Relaxed structures: ThRh3

One point defect at a time was put into ThRh3: Th-on-Rh antisite; Th interstitial. The perfect cell has 32 atoms. Its lattice was held, and the atoms relaxed.

ThRh3 (Pm-3m), relaxed in r2SCAN (our DFT code):
{"group": "Pm-3m", "cell": {"a": 4.103}, "sites": [["Rh", "3c", 0, 0.5, 0.5], ["Th", "1a", 0, 0, 0]]}

ThRh3 (Pm-3m), relaxed in PBEsol (VASP):
{"group": "Pm-3m", "cell": {"a": 4.07}, "sites": [["Rh", "3c", 0, 0.5, 0.5], ["Th", "1a", 0, 0, 0]]}

ThRh3 (Pm-3m), relaxed in r2SCAN+D3(BJ) (our DFT code):
{"group": "Pm-3m", "cell": {"a": 4.082}, "sites": [["Rh", "3c", 0, 0.5, 0.5], ["Th", "1a", 0, 0, 0]]}

A neutral Th-on-Rh antisite in ThRh3 (Pm-3m), 32-atom cell, relaxed in r2SCAN (our DFT code):
{"group": "P4/mmm", "cell": {"a": 8.206, "c": 8.206}, "sites": [["Rh", "1b", 0, 0, 0.5], ["Rh", "1c", 0.5, 0.5, 0], ["Rh", "1d", 0.5, 0.5, 0.5], ["Rh", "2e", 0, 0.5, 0.5], ["Rh", "2f", 0, 0.5, 0], ["Rh", "8s", 0, 0.2538, 0.2453], ["Rh", "8t", 0.248, 0.5, 0.2556], ["Th", "1a", 0, 0, 0], ["Th", "4j", 0.2685, 0.2685, 0], ["Th", "4k", 0.2479, 0.2479, 0.5]]}

A neutral Th-on-Rh antisite in ThRh3 (Pm-3m), 32-atom cell, relaxed in PBEsol (VASP):
{"group": "P4/mmm", "cell": {"a": 8.14, "c": 8.14}, "sites": [["Rh", "1b", 0, 0, 0.5], ["Rh", "1c", 0.5, 0.5, 0], ["Rh", "1d", 0.5, 0.5, 0.5], ["Rh", "2e", 0, 0.5, 0.5], ["Rh", "2f", 0, 0.5, 0], ["Rh", "8s", 0, 0.254, 0.2466], ["Rh", "8t", 0.2483, 0.5, 0.2552], ["Th", "1a", 0, 0, 0], ["Th", "4j", 0.2674, 0.2674, 0], ["Th", "4k", 0.2482, 0.2482, 0.5]]}

A neutral Th-on-Rh antisite in ThRh3 (Pm-3m), 32-atom cell, relaxed in r2SCAN+D3(BJ) (our DFT code):
{"group": "P4/mmm", "cell": {"a": 8.165, "c": 8.165}, "sites": [["Rh", "1b", 0, 0, 0.5], ["Rh", "1c", 0.5, 0.5, 0], ["Rh", "1d", 0.5, 0.5, 0.5], ["Rh", "2e", 0, 0.5, 0.5], ["Rh", "2f", 0, 0.5, 0], ["Rh", "8s", 0, 0.2538, 0.2456], ["Rh", "8t", 0.2481, 0.5, 0.2555], ["Th", "1a", 0, 0, 0], ["Th", "4j", 0.2681, 0.2681, 0], ["Th", "4k", 0.248, 0.248, 0.5]]}

A neutral Th interstitial in ThRh3 (Pm-3m), 32-atom cell, relaxed in r2SCAN (our DFT code):
{"group": "Pm-3m", "cell": {"a": 8.206}, "sites": [["Rh", "6e", 0, 0, 0.3238], ["Rh", "6f", 0.255, 0.5, 0.5], ["Rh", "12h", 0, 0.2686, 0.5], ["Th", "1a", 0, 0, 0], ["Th", "8g", 0.2537, 0.2537, 0.2537]]}

A neutral Th interstitial in ThRh3 (Pm-3m), 32-atom cell, relaxed in PBEsol (VASP):
{"group": "Pm-3m", "cell": {"a": 8.14}, "sites": [["Rh", "6e", 0, 0, 0.324], ["Rh", "6f", 0.2552, 0.5, 0.5], ["Rh", "12h", 0, 0.2688, 0.5], ["Th", "1a", 0, 0, 0], ["Th", "8g", 0.2532, 0.2532, 0.2532]]}

A neutral Th interstitial in ThRh3 (Pm-3m), 32-atom cell, relaxed in r2SCAN+D3(BJ) (our DFT code):
{"group": "Pm-3m", "cell": {"a": 8.165}, "sites": [["Rh", "6e", 0, 0, 0.3224], ["Rh", "6f", 0.2551, 0.5, 0.5], ["Rh", "12h", 0, 0.2683, 0.5], ["Th", "1a", 0, 0, 0], ["Th", "8g", 0.2536, 0.2536, 0.2536]]}
